Monoclinic Zn2Ta2O7 from first principles

This crystal was built from Zn2V2O7 (C2/m) by replacing V by As, then replacing As by Ta.

How was it computed?
PBE: plane-wave DFT (Quantum ESPRESSO), gave the structure
HSE06@PBE: hybrid DFT (GPAW), at the PBE geometry
MACE-MPA-0: machine-learned potential, relaxed for itself
r2SCAN: meta-GGA DFT (VASP), at the PBE geometry

Computing times, on virtual CPUs of a shared server
Method | k-points | One run
PBE (Quantum ESPRESSO) | 5×5×6 | 3 min on 4 CPUs
r2SCAN (VASP) | 5×5×6 | not given
HSE06@PBE (GPAW) | 3×3×3 | not given
MACE-MPA-0 | n/a | under 1 s on 1 CPU
One run is the wall time to compute the 11-atom cell from scratch, at fixed geometry with those k-points, plus any analysis of its bands, orbitals and charges, which differs between methods.

A machine-learned potential finds that this structure, once disturbed, distorts and gains at least 23 meV per atom.

Where are the atoms?
The crystal is monoclinic (C2/m). Its primitive cell in fractional coordinates:
a, b, c = 5.499, 5.499, 5.393 Å; α, β, γ = 98.79°, 98.79°, 103.77°
O 0.548 0.548 0.7738
O 0.452 0.452 0.2262
O 0.3913 0.0312 0.7069
O 0.9688 0.6087 0.2931
O 0 0 0
O 0.0312 0.3913 0.7069
O 0.6087 0.9688 0.2931
Ta 0.7513 0.7513 0.1033
Ta 0.2487 0.2487 0.8967
Zn 0.3144 0.6856 0.5
Zn 0.6856 0.3144 0.5

Ta has 5 O at 1.85 to 2.29 Å; Zn has 6 O at 1.96 to 2.48 Å.

What is known of its stability?
At 0 K, MACE-MPA-0 finds it unstable, with imaginary vibration at the zone centre (down to 51i cm⁻¹).

What does the calculation predict?
Property | Method and value
Band gap (eV) | PBE gives 3.44, HSE06@PBE gives 5.35, r2SCAN gives 3.85
Formation energy (eV/atom) | PBE gives −2.253, MACE-MPA-0 gives −2.444
Volume per atom (Å³) | PBE gives 13.95, MACE-MPA-0 gives 14.13
Harmonic-mean electron mass (m_e) | PBE gives 1.206

In PBE the gap is indirect; the valence edge is mainly O p; the conduction edge is mainly Ta d.